Relaxed structures: Ti2Fe3Sb2

Films of Ti2Fe3Sb2 with (11-20) faces were cut to different thicknesses. Each has the bulk's composition, and bare surfaces. Indices refer to the conventional cell of the ordered crystal (R3m). The in-plane lattice was held at the bulk's, and all atoms relaxed.

The (11-20) surface of Ti2Fe3Sb2 (R3m), 4.2 Å film, relaxed in r2SCAN:
14
Lattice="7.2079 0.004 0 -2.4381 6.8333 0 0 0 15.0852" pbc="T T F"
Sb 3.569 5.132 6.209
Sb 1.076 1.714 6.259
Fe 5.89 0.824 6.643
Ti 1.044 6.83 6.568
Fe 3.537 2.6 6.665
Ti 5.862 3.39 6.806
Fe 1.311 4.153 6.846
Fe 2.53 0.737 8.239
Ti 4.643 6.806 8.279
Fe 4.671 4.24 8.442
Fe 2.318 6.016 8.42
Ti 2.263 3.414 8.517
Sb -0.143 5.131 8.826
Sb 4.788 1.716 8.876

The (11-20) surface of Ti2Fe3Sb2 (R3m), 4.2 Å film, relaxed in PBEsol:
14
Lattice="7.165 0 0 -2.4274 6.8032 0 0 0 15.0852" pbc="T T F"
Sb 3.547 5.115 6.217
Sb 1.064 1.703 6.29
Ti 1.046 6.791 6.567
Fe 5.861 0.822 6.655
Fe 3.505 2.582 6.667
Ti 5.825 3.37 6.789
Fe 1.295 4.135 6.831
Fe 2.509 0.733 8.255
Ti 4.611 6.772 8.296
Fe 4.647 4.223 8.43
Fe 2.291 5.984 8.418
Ti 2.26 3.389 8.518
Sb -0.149 5.105 8.796
Sb 4.76 1.713 8.868

The (11-20) surface of Ti2Fe3Sb2 (R3m), 6.3 Å film, relaxed in r2SCAN:
21
Lattice="7.2079 0.004 0 -2.4381 6.8333 0 0 0 17.1704" pbc="T T F"
Sb 3.604 5.127 6.302
Sb 1.103 1.676 6.372
Fe 5.89 0.821 6.583
Fe 3.509 2.582 6.599
Ti 5.929 3.373 6.608
Ti 1.122 6.779 6.575
Fe 1.24 4.239 6.679
Ti 7.142 0.035 8.585
Fe 2.434 0.821 8.585
Sb 4.798 1.734 8.585
Ti 2.172 3.38 8.585
Fe 4.622 4.24 8.585
Sb -0.212 5.125 8.585
Fe 2.339 5.983 8.585
Fe 1.24 4.239 10.492
Fe 5.89 0.821 10.587
Fe 3.509 2.582 10.571
Ti 5.929 3.373 10.562
Ti 1.122 6.779 10.596
Sb 1.103 1.676 10.799
Sb 3.604 5.127 10.868

The (11-20) surface of Ti2Fe3Sb2 (R3m), 6.3 Å film, relaxed in PBEsol:
21
Lattice="7.165 0 0 -2.4274 6.8032 0 0 0 17.1704" pbc="T T F"
Sb 3.592 5.117 6.313
Sb 1.095 1.661 6.388
Fe 5.867 0.821 6.597
Fe 3.475 2.582 6.609
Ti 5.885 3.337 6.599
Ti 1.12 6.744 6.582
Fe 1.236 4.217 6.682
Ti 7.106 0.034 8.585
Fe 2.415 0.812 8.585
Sb 4.771 1.729 8.585
Ti 2.145 3.353 8.585
Fe 4.575 4.224 8.585
Sb -0.225 5.089 8.585
Fe 2.317 5.953 8.585
Fe 1.236 4.217 10.488
Fe 5.867 0.821 10.573
Fe 3.475 2.582 10.561
Ti 5.885 3.337 10.571
Ti 1.12 6.744 10.588
Sb 1.095 1.661 10.783
Sb 3.592 5.117 10.857

The (11-20) surface of Ti2Fe3Sb2 (R3m), 8.3 Å film, relaxed in r2SCAN:
28
Lattice="7.2079 0.004 0 -2.4381 6.8333 0 0 0 19.2556" pbc="T T F"
Sb 1.117 1.684 6.328
Sb 3.599 5.12 6.268
Fe 5.895 0.825 6.596
Fe 3.532 2.566 6.628
Ti 5.928 3.354 6.608
Ti 1.124 6.783 6.569
Fe 1.262 4.21 6.715
Ti 7.164 0.03 8.468
Fe 2.407 0.844 8.524
Fe 4.625 4.242 8.512
Fe 2.325 5.993 8.522
Ti 2.196 3.387 8.596
Sb -0.193 5.089 8.603
Sb 4.817 1.742 8.653
Sb 3.598 5.159 10.602
Fe 5.844 0.826 10.744
Sb 1.026 1.673 10.652
Fe 3.544 2.577 10.734
Fe 1.188 4.261 10.731
Ti 0.977 6.804 10.659
Ti 5.945 3.446 10.788
Fe 2.481 0.793 12.541
Fe 2.313 5.982 12.628
Ti 4.709 6.771 12.648
Ti 2.343 3.367 12.686
Fe 4.676 4.242 12.66
Sb -0.102 5.101 12.927
Sb 4.818 1.703 12.988

The (11-20) surface of Ti2Fe3Sb2 (R3m), 8.3 Å film, relaxed in PBEsol:
28
Lattice="7.165 0 0 -2.4274 6.8032 0 0 0 19.2556" pbc="T T F"
Sb 3.582 5.108 6.279
Sb 1.107 1.673 6.355
Fe 5.872 0.829 6.617
Fe 3.502 2.557 6.647
Ti 5.88 3.319 6.603
Ti 1.123 6.754 6.579
Fe 1.261 4.186 6.725
Ti 7.126 0.025 8.471
Fe 2.39 0.834 8.53
Fe 4.587 4.226 8.509
Fe 2.303 5.967 8.52
Ti 2.174 3.363 8.604
Sb -0.199 5.056 8.606
Sb 4.792 1.737 8.664
Sb 1.015 1.654 10.649
Sb 3.578 5.139 10.591
Fe 5.801 0.824 10.746
Fe 3.517 2.565 10.736
Fe 1.176 4.236 10.725
Ti 0.96 6.765 10.651
Ti 5.913 3.427 10.785
Fe 2.475 0.784 12.53
Fe 4.658 4.23 12.639
Fe 2.289 5.958 12.609
Ti 2.337 3.352 12.677
Ti 4.666 6.721 12.652
Sb -0.107 5.074 12.9
Sb 4.795 1.706 12.976

The (11-20) surface of Ti2Fe3Sb2 (R3m), 10.4 Å film, relaxed in r2SCAN:
35
Lattice="7.2079 0.004 0 -2.4381 6.8333 0 0 0 21.3408" pbc="T T F"
Sb 1.121 1.679 6.342
Sb 3.605 5.116 6.284
Fe 5.897 0.82 6.58
Fe 3.532 2.565 6.613
Ti 5.933 3.353 6.603
Ti 1.136 6.778 6.564
Fe 1.262 4.214 6.693
Ti 7.164 0.025 8.483
Fe 2.414 0.842 8.549
Fe 4.633 4.24 8.536
Fe 2.334 5.984 8.549
Sb 4.808 1.735 8.623
Ti 2.195 3.39 8.589
Sb -0.19 5.112 8.57
Fe 5.85 0.814 10.67
Sb 1.05 1.635 10.67
Fe 3.524 2.557 10.67
Ti 5.98 3.441 10.67
Fe 1.151 4.293 10.67
Sb 3.617 5.152 10.67
Ti 1.023 6.785 10.67
Sb 4.808 1.735 12.717
Fe 2.414 0.842 12.792
Ti 2.195 3.39 12.752
Fe 4.633 4.24 12.804
Sb -0.19 5.112 12.771
Fe 2.334 5.984 12.792
Ti 7.164 0.025 12.858
Fe 1.262 4.214 14.648
Fe 3.532 2.565 14.727
Ti 5.933 3.353 14.737
Fe 5.897 0.82 14.761
Ti 1.136 6.778 14.777
Sb 1.121 1.679 14.999
Sb 3.605 5.116 15.057

The (11-20) surface of Ti2Fe3Sb2 (R3m), 10.4 Å film, relaxed in PBEsol:
35
Lattice="7.165 0 0 -2.4274 6.8032 0 0 0 21.3408" pbc="T T F"
Sb 3.594 5.104 6.301
Sb 1.11 1.67 6.37
Fe 5.876 0.819 6.604
Fe 3.502 2.56 6.635
Ti 5.886 3.323 6.601
Ti 1.14 6.75 6.577
Fe 1.265 4.192 6.705
Ti 7.124 0.018 8.492
Fe 4.597 4.221 8.544
Fe 2.395 0.834 8.556
Sb 4.781 1.728 8.635
Ti 2.173 3.368 8.601
Sb -0.196 5.083 8.575
Fe 2.314 5.955 8.554
Fe 5.812 0.805 10.67
Sb 1.04 1.619 10.67
Fe 3.493 2.543 10.67
Ti 5.941 3.423 10.67
Fe 1.138 4.27 10.67
Sb 3.597 5.127 10.67
Ti 1.006 6.748 10.67
Sb 4.781 1.728 12.706
Ti 2.173 3.368 12.74
Ti 7.124 0.018 12.849
Fe 2.395 0.834 12.785
Fe 4.597 4.221 12.797
Sb -0.196 5.083 12.766
Fe 2.314 5.955 12.787
Fe 1.265 4.192 14.635
Fe 5.876 0.819 14.737
Fe 3.502 2.56 14.705
Ti 5.886 3.323 14.739
Ti 1.14 6.75 14.764
Sb 1.11 1.67 14.971
Sb 3.594 5.104 15.04
